Relaxed structures: YCu2Al3

In YCu2Al3, every Y atom was replaced by Sc, Eu, Gd or Lu. Each began in the structure of YCu2Al3, and the atoms and the lattice relaxed within its symmetry.

YCu2Al3 (P6/mmm), relaxed in PBEsol (our DFT code):
{"group": "P6/mmm", "cell": {"a": 5.294, "c": 4.008}, "sites": [["Al", "3g", 0, 0.5, 0.5], ["Cu", "2c", "1/3", "2/3", 0], ["Y", "1a", 0, 0, 0]]}

ScCu2Al3 (P6/mmm), relaxed in PBEsol (our DFT code):
{"group": "P6/mmm", "cell": {"a": 5.188, "c": 3.975}, "sites": [["Al", "3g", 0, 0.5, 0.5], ["Cu", "2c", "1/3", "2/3", 0], ["Sc", "1a", 0, 0, 0]]}

EuCu2Al3 (P6/mmm), spin-polarized, relaxed in PBEsol (our DFT code):
{"group": "P6/mmm", "cell": {"a": 5.374, "c": 4.05}, "sites": [["Al", "3g", 0, 0.5, 0.5], ["Cu", "2c", "1/3", "2/3", 0], ["Eu", "1a", 0, 0, 0]]}

EuCu2Al3 (P6/mmm), spin-polarized, relaxed in r2SCAN (VASP):
{"group": "P6/mmm", "cell": {"a": 5.407, "c": 4.076}, "sites": [["Al", "3g", 0, 0.5, 0.5], ["Cu", "2c", "1/3", "2/3", 0], ["Eu", "1a", 0, 0, 0]]}

GdCu2Al3 (P6/mmm), spin-polarized, relaxed in r2SCAN (VASP):
{"group": "P6/mmm", "cell": {"a": 5.332, "c": 4.036}, "sites": [["Al", "3g", 0, 0.5, 0.5], ["Cu", "2c", "1/3", "2/3", 0], ["Gd", "1a", 0, 0, 0]]}

LuCu2Al3 (P6/mmm), relaxed in r2SCAN (VASP):
{"group": "P6/mmm", "cell": {"a": 5.253, "c": 4.008}, "sites": [["Al", "3g", 0, 0.5, 0.5], ["Cu", "2c", "1/3", "2/3", 0], ["Lu", "1a", 0, 0, 0]]}

ScCu2Al3 (P6/mmm), held on the lattice of YCu2Al3, relaxed in PBEsol (our DFT code):
{"group": "P6/mmm", "cell": {"a": 5.294, "c": 4.008}, "sites": [["Al", "3g", 0, 0.5, 0.5], ["Cu", "2c", "1/3", "2/3", 0], ["Sc", "1a", 0, 0, 0]]}

ScCu2Al3 (P6/mmm), held on the lattice of YCu2Al3, relaxed in r2SCAN (VASP):
{"group": "P6/mmm", "cell": {"a": 5.311, "c": 4.027}, "sites": [["Al", "3g", 0, 0.5, 0.5], ["Cu", "2c", "1/3", "2/3", 0], ["Sc", "1a", 0, 0, 0]]}
